Computed properties of Pd2Cu3In3 (P-62m)

This crystal was built from Pd2Au3In3 (P-62m) by replacing Au by Cu.

The geometry is from r2SCAN (VASP, 500 eV cutoff) under symmetry constraints. Values from PBEsol (Quantum ESPRESSO) and the machine-learned potential MACE-MPA-0 follow a separate relaxation.

Computing times, on virtual CPUs of a shared Intel Xeon server
Method | k-points | One run
r2SCAN (VASP) | 6×6×11 | not given
r2SCAN (GPAW) | 6×6×11 | 2.5 min on 8 CPUs
PBEsol (Quantum ESPRESSO) | 6×6×11 | not given
SCAN (VASP) | 6×6×11 | not given
MGGAC (VASP) | 6×6×11 | not given
HSE06 (VASP) | 6×6×10 | not given
MACE-MPA-0 | n/a | under 1 s on 1 CPU
One run is the wall time to compute the 8-atom cell from scratch, at fixed geometry with those k-points, plus any analysis of its bands, orbitals and charges, which differs between methods. HSE06 (VASP) takes its exact exchange from every second k-point along each axis.

A machine-learned potential finds that this structure, once disturbed, distorts and gains at least 22 meV per atom. The density of states is a broadened average over interpolated bands, and can be 20% or more from the value at the Fermi level itself.

data_Pd2Cu3In3
_symmetry_space_group_name_H-M 'P-62m'
_symmetry_Int_Tables_number 189
_cell_length_a 6.831
_cell_length_b 6.831
_cell_length_c 3.303
_cell_angle_alpha 90
_cell_angle_beta 90
_cell_angle_gamma 120
loop_
_atom_site_label
_atom_site_fract_x
_atom_site_fract_y
_atom_site_fract_z
Pd1 0.3333 0.6667 0
In1 0 0.6289 0.5
Cu1 0 0.2143 0

Property | Method and value
Formation energy (eV/atom) | r2SCAN gives −0.186, PBEsol gives −0.176, MACE-MPA-0 gives −0.153
Volume per atom (Å³) | r2SCAN gives 16.69, PBEsol gives 16.21, MACE-MPA-0 gives 17.43
Bulk modulus (GPa) | MACE-MPA-0 gives 87
Density of states at E_F (states/eV per atom) | r2SCAN gives 0.20, PBEsol gives 0.21

It has no band gap in r2SCAN. It has none in HSE06 either.

At 0 K, MACE-MPA-0 finds it unstable, with imaginary vibration in a supercell of 64 atoms (down to 49i cm⁻¹).